Relaxed structures: Al7P6As

One point defect at a time was put into Al7P6As: P vacancy (site 4 of 6); Al vacancy (site 3 of 7); Al vacancy (site 4 of 7). The perfect cell has 42 atoms. Its lattice was held, and the atoms relaxed.

A neutral P vacancy (site 4 of 6) in Al7P6As (Cm), 42-atom cell, relaxed in PBEsol:
41
Lattice="-3.5642 0 8.8295 -8.4685 -5.8361 -0.0014 8.4685 -5.8361 0.0014" pbc="T T T"
Al 0.054 -7.781 0.038
Al -0.013 -3.873 0.069
Al -0.013 -0.018 0.069
P -4.007 -5.822 0.945
P 4.462 -3.905 0.947
P 4.475 -7.781 1.072
Al -5.339 -7.781 1.198
Al 3.116 -5.843 1.285
Al -5.352 -3.884 1.284
P -0.844 -7.781 2.227
P -0.938 -3.833 2.282
P -0.938 -0.058 2.282
Al -2.191 -9.721 2.504
Al -2.191 -5.842 2.504
Al -2.38 -1.945 2.869
P -6.265 -7.781 3.404
P 2.269 -5.852 3.499
P -6.2 -3.875 3.498
Al 0.919 -7.781 3.839
Al -7.567 -5.821 3.783
Al 0.902 -3.906 3.785
P -3.097 -9.689 4.69
P -3.097 -5.874 4.69
Al 4.225 -5.916 4.895
Al -4.243 -3.811 4.893
Al -4.475 -7.781 4.96
P -8.554 -5.854 5.95
P -0.085 -3.873 5.951
P -0.007 -7.781 6.053
Al -1.472 -1.945 6.192
Al -1.367 -9.714 6.311
Al -1.367 -5.848 6.311
As -5.352 -7.781 7.239
As 3.168 -5.85 7.161
As -5.301 -3.877 7.159
Al -6.763 -5.828 7.539
Al 1.705 -3.899 7.541
Al 1.765 -7.781 7.648
P -2.224 -9.75 8.541
P -2.224 -5.813 8.541
P -2.253 -1.945 8.452

A neutral Al vacancy (site 3 of 7) in Al7P6As (Cm), 42-atom cell, spin-polarized, relaxed in PBEsol:
41
Lattice="-3.5642 0 8.8295 -8.4685 -5.8361 -0.0014 8.4685 -5.8361 0.0014" pbc="T T T"
Al 0.093 -7.743 0.002
Al -8.424 -5.836 0.036
Al 0.093 -3.93 0.002
P 4.436 -7.773 0.974
P -4.008 -5.836 1.011
P 4.436 -3.899 0.974
Al 3.062 -5.836 1.219
Al -5.348 -7.783 1.288
Al -5.348 -3.889 1.288
P -0.852 -7.777 2.201
P -9.337 -5.836 2.22
P -0.852 -3.895 2.201
Al -2.2 -9.722 2.497
Al -2.2 -1.95 2.497
Al -2.183 -5.836 2.57
P -6.231 -7.776 3.498
P 2.189 -5.836 3.45
P -6.231 -3.896 3.498
Al 0.869 -7.774 3.845
Al -7.562 -5.836 3.814
Al 0.869 -3.898 3.845
P -3.113 -9.728 4.691
P -3.113 -1.944 4.691
P -2.939 -5.836 4.823
Al -4.371 -7.735 4.997
Al 4.018 -5.836 4.961
Al -4.371 -3.937 4.997
P -0.133 -7.704 5.997
P -8.505 -5.836 5.997
P -0.133 -3.968 5.997
Al -1.36 -9.699 6.295
Al -1.36 -1.973 6.295
As -5.357 -7.792 7.244
As 3.112 -5.836 7.24
As -5.357 -3.88 7.244
Al 1.636 -7.756 7.56
Al -6.764 -5.836 7.605
Al 1.636 -3.916 7.56
P -2.143 -5.836 8.332
P -2.202 -9.73 8.522
P -2.202 -1.942 8.522

A neutral Al vacancy (site 4 of 7) in Al7P6As (Cm), 42-atom cell, spin-polarized, relaxed in PBEsol:
41
Lattice="-3.5642 0 8.8295 -8.4685 -5.8361 -0.0014 8.4685 -5.8361 0.0014" pbc="T T T"
Al 0.047 -7.784 0.069
Al 0.047 -3.889 0.069
P 4.481 -7.763 0.952
P -4.016 -5.836 0.982
P 4.481 -3.909 0.952
Al -5.34 -7.792 1.262
Al -5.34 -3.88 1.262
Al 3.147 -5.836 1.365
P 7.565 -5.836 2.171
P -0.869 -7.786 2.263
P -0.869 -3.886 2.263
Al -2.198 -5.836 2.535
Al -2.243 -9.75 2.575
Al -2.243 -1.923 2.575
P -6.255 -7.787 3.457
P -6.255 -3.886 3.457
P 2.334 -5.836 3.607
Al 0.936 -7.746 3.828
Al -7.585 -5.836 3.757
Al 0.936 -3.926 3.828
P -3.212 -9.816 4.745
P -3.119 -5.836 4.723
P -3.212 -1.856 4.745
Al -4.438 -7.812 4.985
Al -4.438 -3.86 4.985
P -0.042 -7.783 5.998
P -8.513 -5.836 5.961
P -0.042 -3.889 5.998
Al -1.407 -9.741 6.276
Al -1.361 -5.836 6.33
Al -1.407 -1.931 6.276
As 3.265 -5.836 6.833
As -5.341 -7.782 7.261
As -5.341 -3.89 7.261
Al 1.768 -7.714 7.542
Al 1.768 -3.958 7.542
Al -6.78 -5.836 7.583
P -2.215 -9.735 8.516
P -2.215 -1.938 8.516
P -2.189 -5.836 8.577
Al 4.884 -5.836 8.767
